Relaxed structures: CdZn3STe3

One point defect at a time was put into CdZn3STe3: S vacancy (next to 2 Cd and 2 Zn); Cd vacancy (next to 1 S and 3 Te); Te vacancy (site 6 of 6). The perfect cell has 32 atoms. Its lattice was held, and the atoms relaxed.

CdZn3STe3 (Pm), relaxed in r2SCAN:
{"group": "Pm", "cell": {"a": 10.178, "b": 4.269, "c": 10.203, "beta": 93.09}, "sites": [["Cd", "1a", 0.1425, 0, 0.3387], ["Cd", "1a", 0.6848, 0, 0.8136], ["S", "1a", 0.7818, 0, 0.5855], ["S", "1b", 0.0013, 0.5, 0.3626], ["Te", "1a", 0.2718, 0, 0.0998], ["Te", "1a", 0.3594, 0, 0.5246], ["Te", "1a", 0.8661, 0, 0.0342], ["Te", "1b", 0.0881, 0.5, 0.7584], ["Te", "1b", 0.5147, 0.5, 0.8537], ["Te", "1b", 0.6104, 0.5, 0.2803], ["Zn", "1a", 0.0852, 0, 0.9101], ["Zn", "1a", 0.5997, 0, 0.4319], ["Zn", "1b", 0.3257, 0.5, 0.6683], ["Zn", "1b", 0.4234, 0.5, 0.0906], ["Zn", "1b", 0.8456, 0.5, 0.184], ["Zn", "1b", 0.8993, 0.5, 0.5637]]}

CdZn3STe3 (Pm), relaxed in PBEsol:
{"group": "Pm", "cell": {"a": 10.09, "b": 4.233, "c": 10.116, "beta": 93.07}, "sites": [["Cd", "1a", 0.1426, 0, 0.3385], ["Cd", "1a", 0.6845, 0, 0.8135], ["S", "1a", 0.7821, 0, 0.5862], ["S", "1b", 0.0021, 0.5, 0.3625], ["Te", "1a", 0.2717, 0, 0.0999], ["Te", "1a", 0.3592, 0, 0.5242], ["Te", "1a", 0.8658, 0, 0.0336], ["Te", "1b", 0.0877, 0.5, 0.7582], ["Te", "1b", 0.5145, 0.5, 0.8539], ["Te", "1b", 0.6109, 0.5, 0.2807], ["Zn", "1a", 0.0854, 0, 0.9097], ["Zn", "1a", 0.5997, 0, 0.4324], ["Zn", "1b", 0.3253, 0.5, 0.6681], ["Zn", "1b", 0.4236, 0.5, 0.0912], ["Zn", "1b", 0.846, 0.5, 0.1836], ["Zn", "1b", 0.8989, 0.5, 0.5637]]}

CdZn3STe3 (Pm), relaxed in r2SCAN+D3(BJ):
{"group": "Pm", "cell": {"a": 10.115, "b": 4.242, "c": 10.145, "beta": 93.05}, "sites": [["Cd", "1a", 0.1425, 0, 0.3387], ["Cd", "1a", 0.6854, 0, 0.8134], ["S", "1a", 0.7821, 0, 0.5853], ["S", "1b", 0.0014, 0.5, 0.3627], ["Te", "1a", 0.2718, 0, 0.0998], ["Te", "1a", 0.3594, 0, 0.5245], ["Te", "1a", 0.8661, 0, 0.0343], ["Te", "1b", 0.0876, 0.5, 0.7582], ["Te", "1b", 0.5147, 0.5, 0.8537], ["Te", "1b", 0.6104, 0.5, 0.2803], ["Zn", "1a", 0.0855, 0, 0.91], ["Zn", "1a", 0.5995, 0, 0.4321], ["Zn", "1b", 0.3255, 0.5, 0.6684], ["Zn", "1b", 0.4236, 0.5, 0.0908], ["Zn", "1b", 0.8457, 0.5, 0.184], ["Zn", "1b", 0.8989, 0.5, 0.5638]]}

A neutral S vacancy (next to 2 Cd and 2 Zn) in CdZn3STe3 (Pm), 32-atom cell, relaxed in r2SCAN:
31
Lattice="0 -8.5375 0 10.2026 0 -0.0273 -0.5215 4.2688 10.1644" pbc="T T T"
Zn 4.466 -6.403 0.935
Zn 8.042 -2.134 1.052
Te 9.738 -4.235 1.268
Zn 3.918 -2.134 1.273
Te 9.738 -0.034 1.268
Zn 8.203 -6.403 1.486
S 4.095 -4.256 2.257
S 4.095 -0.013 2.257
Cd 1.657 -4.244 3.204
Cd 1.657 -0.025 3.204
Te 7.171 -2.134 3.707
Te 7.15 -6.403 3.915
Zn 5.629 -4.24 4.118
Zn 5.629 -0.029 4.118
Te 1.258 -6.403 4.915
Te 1.303 -2.134 5.001
Zn 8.949 -2.134 5.732
Zn 8.985 2.134 5.842
Te 4.665 -4.284 6.628
Te 4.665 0.015 6.628
Zn 3.141 2.134 6.763
Zn 3.172 -2.134 6.915
Te 8.776 -4.253 7.344
Te 8.776 -0.016 7.344
Cd 6.432 -4.746 9.007
Cd 6.432 0.477 9.007
Zn 0.43 -4.252 9.24
Zn 0.43 -0.017 9.24
Te 1.997 2.134 9.212
Te 1.997 -2.134 9.272
S 6.002 -2.134 10.051

A neutral S vacancy (next to 2 Cd and 2 Zn) in CdZn3STe3 (Pm), 32-atom cell, relaxed in PBEsol:
31
Lattice="0 -8.4657 0 10.1162 0 -0.0248 -0.5148 4.2328 10.0767" pbc="T T T"
Zn 4.431 -6.349 0.953
Zn 7.937 -2.116 1.011
Zn 3.916 -2.116 1.25
Te 9.649 -4.185 1.259
Te 9.649 -0.048 1.259
Zn 8.146 -6.349 1.47
S 4.058 -4.227 2.245
S 4.058 -0.005 2.245
Cd 1.642 -4.196 3.173
Cd 1.642 -0.037 3.173
Te 7.112 -2.116 3.657
Te 7.092 -6.349 3.878
Zn 5.581 -4.204 4.089
Zn 5.581 -0.029 4.089
Te 1.243 -6.349 4.862
Te 1.295 -2.116 4.974
Zn 8.865 -2.116 5.674
Zn 8.904 2.116 5.792
Te 4.639 -4.25 6.583
Te 4.639 0.017 6.583
Zn 3.111 2.116 6.699
Zn 3.153 -2.116 6.87
Te 8.697 -4.214 7.286
Te 8.697 -0.018 7.286
Cd 6.378 -4.693 8.936
Cd 6.378 0.461 8.936
Te 1.988 2.116 9.125
Zn 0.433 -4.218 9.161
Te 1.984 -2.116 9.207
Zn 0.433 -0.015 9.161
S 5.956 -2.116 9.957

A neutral S vacancy (next to 2 Cd and 2 Zn) in CdZn3STe3 (Pm), 32-atom cell, relaxed in r2SCAN+D3(BJ):
31
Lattice="0 -8.4833 0 10.1447 0 -0.0235 -0.5149 4.2416 10.1018" pbc="T T T"
Zn 4.445 -6.362 0.943
Zn 7.969 -2.121 1.049
Zn 3.934 -2.121 1.247
Te 9.677 -4.199 1.264
Te 9.677 -0.043 1.264
Zn 8.162 -6.362 1.472
S 4.084 -4.233 2.24
S 4.084 -0.009 2.24
Cd 1.654 -4.21 3.173
Cd 1.654 -0.032 3.173
Te 7.132 -2.121 3.686
Te 7.116 -6.362 3.89
Zn 5.599 -4.216 4.101
Zn 5.599 -0.026 4.101
Te 1.253 -6.362 4.876
Te 1.3 -2.121 4.978
Zn 8.897 -2.121 5.7
Zn 8.936 2.121 5.808
Te 4.646 -4.256 6.596
Te 4.646 0.015 6.596
Zn 3.121 2.121 6.716
Zn 3.156 -2.121 6.883
Te 8.717 -4.225 7.307
Te 8.717 -0.016 7.307
Cd 6.381 0.481 8.969
Cd 6.381 3.76 8.969
Zn 0.43 -4.227 9.179
Te 1.987 -2.121 9.228
Zn 0.43 -0.015 9.179
Te 1.996 2.121 9.152
S 5.973 -2.121 9.978

A neutral Cd vacancy (next to 1 S and 3 Te) in CdZn3STe3 (Pm), 32-atom cell, relaxed in r2SCAN:
31
Lattice="0 -8.5375 0 10.2026 0 -0.0273 -0.5215 4.2688 10.1644" pbc="T T T"
Zn 4.404 -6.498 1.065
Zn 4.404 -2.039 1.065
Te 9.766 -4.269 1.379
Zn 8.251 -6.488 1.514
Zn 8.251 -2.049 1.514
Te 9.878 0 1.515
S 4.092 -4.269 2.199
S 4.105 0 2.225
Cd 1.728 -4.269 3.3
Te 7.167 -6.396 3.968
Zn 5.572 -4.269 4.01
Te 7.167 -2.142 3.968
Zn 5.58 0 3.974
Te 1.243 -1.889 4.798
Te 1.243 1.889 4.798
Zn 9.072 -2.129 5.838
Zn 9.072 2.129 5.838
Te 4.449 -4.269 6.462
Te 4.525 0 6.487
Zn 2.937 -2.107 6.77
Zn 2.937 2.107 6.77
Te 8.845 -4.269 7.39
Te 8.802 0 7.405
Cd 6.282 -4.269 8.673
Cd 6.276 0 8.716
Te 1.99 -2.139 9.254
Zn 0.44 0 9.334
Te 1.99 2.139 9.254
Zn 0.417 -4.269 9.402
S 5.979 -2.142 10.122
S 5.979 2.142 10.122

A neutral Cd vacancy (next to 1 S and 3 Te) in CdZn3STe3 (Pm), 32-atom cell, relaxed in PBEsol:
31
Lattice="0 -8.4657 0 10.1162 0 -0.0248 -0.5148 4.2328 10.0767" pbc="T T T"
Zn 4.364 -6.441 1.061
Zn 4.364 -2.025 1.061
Te 9.689 -4.233 1.381
Zn 8.188 -6.441 1.503
Zn 8.188 -2.025 1.503
Te 9.83 0 1.553
S 4.043 -4.233 2.177
S 4.036 0 2.22
Cd 1.707 -4.233 3.301
Te 7.108 -6.342 3.936
Te 7.108 -2.124 3.936
Zn 5.528 0 3.943
Zn 5.518 -4.233 3.975
Te 1.237 -1.832 4.719
Te 1.237 1.832 4.719
Zn 9.01 -2.114 5.787
Zn 9.01 2.114 5.787
Te 4.404 -4.233 6.406
Te 4.493 0 6.437
Zn 2.9 -2.087 6.698
Zn 2.9 2.087 6.698
Te 8.773 -4.233 7.331
Te 8.731 0 7.343
Cd 6.23 -4.233 8.584
Cd 6.232 0 8.647
Te 1.978 -2.124 9.172
Te 1.978 2.124 9.172
Zn 0.406 -4.233 9.337
Zn 0.442 0 9.257
S 5.934 -2.13 10.031
S 5.934 2.13 10.031

A neutral Cd vacancy (next to 1 S and 3 Te) in CdZn3STe3 (Pm), 32-atom cell, relaxed in r2SCAN+D3(BJ):
31
Lattice="0 -8.4833 0 10.1447 0 -0.0235 -0.5149 4.2416 10.1018" pbc="T T T"
Zn 4.37 -6.459 1.068
Zn 4.37 -2.024 1.068
Te 9.709 -4.242 1.379
Zn 8.209 -6.455 1.51
Zn 8.209 -2.028 1.51
Te 9.849 0 1.53
S 4.068 -4.242 2.18
S 4.045 0 2.23
Cd 1.719 -4.242 3.284
Te 7.126 -6.358 3.947
Te 7.126 -2.125 3.947
Zn 5.542 -4.242 3.984
Zn 5.537 0 3.956
Te 1.245 -1.853 4.746
Te 1.245 1.853 4.746
Zn 9.031 -2.111 5.799
Zn 9.031 2.111 5.799
Te 4.421 -4.242 6.418
Te 4.51 0 6.457
Zn 2.918 -2.089 6.722
Zn 2.918 2.089 6.722
Te 8.804 -4.242 7.342
Te 8.753 0 7.366
Cd 6.25 -4.242 8.608
Cd 6.245 0 8.681
Te 1.986 -2.126 9.196
Te 1.986 2.126 9.196
Zn 0.417 -4.242 9.346
Zn 0.443 0 9.278
S 5.947 -2.138 10.067
S 5.947 2.138 10.067

A neutral Te vacancy (site 6 of 6) in CdZn3STe3 (Pm), 32-atom cell, relaxed in r2SCAN:
31
Lattice="0 -8.5375 0 10.2026 0 -0.0273 -0.5215 4.2688 10.1644" pbc="T T T"
S 6.636 -6.403 0.253
Zn 4.442 -6.403 0.989
Zn 4.433 -2.134 0.959
Te 9.775 -4.312 1.325
Te 9.775 0.043 1.325
Zn 8.305 -2.134 1.497
Zn 8.262 -6.403 2.247
S 4.138 -4.243 2.218
S 4.138 -0.026 2.218
Cd 1.718 -4.255 3.183
Cd 1.718 -0.014 3.183
Te 7.256 -2.134 3.956
Zn 5.361 -3.909 4.131
Zn 5.361 -0.36 4.131
Zn 8.656 -6.403 4.769
Te 1.23 -6.403 4.89
Te 1.25 -2.134 4.952
Zn 9.017 -2.134 6.051
Te 4.58 -4.298 6.576
Te 4.58 0.03 6.576
Zn 3.067 -2.134 6.837
Zn 2.986 2.134 6.831
Te 8.79 -4.435 7.222
Te 8.79 0.167 7.222
Cd 6.488 -4.173 8.822
Cd 6.488 -0.096 8.822
Zn 0.374 -4.267 9.206
Zn 0.374 -0.002 9.206
Te 1.992 -2.134 9.253
Te 1.97 2.134 9.267
S 6.017 2.134 10.116

A neutral Te vacancy (site 6 of 6) in CdZn3STe3 (Pm), 32-atom cell, relaxed in PBEsol:
31
Lattice="0 -8.4657 0 10.1162 0 -0.0248 -0.5148 4.2328 10.0767" pbc="T T T"
S 6.595 -6.349 0.243
Zn 4.405 -6.349 0.978
Zn 4.399 -2.116 0.967
Te 9.695 -4.289 1.319
Te 9.695 0.056 1.319
Zn 8.249 -2.116 1.484
Zn 8.177 -6.349 2.225
S 4.1 -4.216 2.197
S 4.1 -0.017 2.197
Cd 1.711 -4.23 3.162
Cd 1.711 -0.003 3.162
Te 7.211 -2.116 3.923
Zn 5.338 -3.897 4.097
Zn 5.338 -0.336 4.097
Zn 8.532 -6.349 4.757
Te 1.184 -6.349 4.864
Te 1.24 -2.116 4.902
Zn 8.941 -2.116 6.001
Te 4.546 -4.27 6.529
Te 4.546 0.037 6.529
Zn 3.052 -2.116 6.768
Zn 2.949 2.116 6.778
Te 8.716 -4.423 7.143
Te 8.716 0.19 7.143
Cd 6.436 -4.142 8.743
Cd 6.436 -0.091 8.743
Zn 0.372 -4.23 9.12
Zn 0.372 -0.003 9.12
Te 1.976 -2.116 9.165
Te 1.952 2.116 9.202
S 5.974 2.116 10.027

A neutral Te vacancy (site 6 of 6) in CdZn3STe3 (Pm), 32-atom cell, relaxed in r2SCAN+D3(BJ):
31
Lattice="0 -8.4833 0 10.1447 0 -0.0235 -0.5149 4.2416 10.1018" pbc="T T T"
S 6.603 -6.362 0.264
Zn 4.41 -6.362 0.983
Zn 4.411 -2.121 0.962
Te 9.709 -4.304 1.318
Te 9.709 0.062 1.318
Zn 8.274 -2.121 1.48
S 4.123 -4.225 2.203
S 4.123 -0.016 2.203
Zn 8.177 -6.362 2.291
Cd 1.712 -4.234 3.15
Cd 1.712 -0.008 3.15
Te 7.227 -2.121 3.925
Zn 5.363 -3.915 4.104
Zn 5.363 -0.326 4.104
Zn 8.578 -6.362 4.811
Te 1.205 -6.362 4.865
Te 1.253 -2.121 4.911
Zn 8.973 -2.121 5.996
Te 4.565 -4.281 6.536
Te 4.565 0.039 6.536
Zn 3.065 -2.121 6.783
Zn 2.959 2.121 6.793
Te 8.737 -4.414 7.167
Te 8.737 0.172 7.167
Cd 6.449 -4.141 8.773
Cd 6.449 -0.101 8.773
Zn 0.371 -4.238 9.144
Zn 0.371 -0.004 9.144
Te 1.986 -2.121 9.186
Te 1.958 2.121 9.223
S 5.987 2.121 10.052
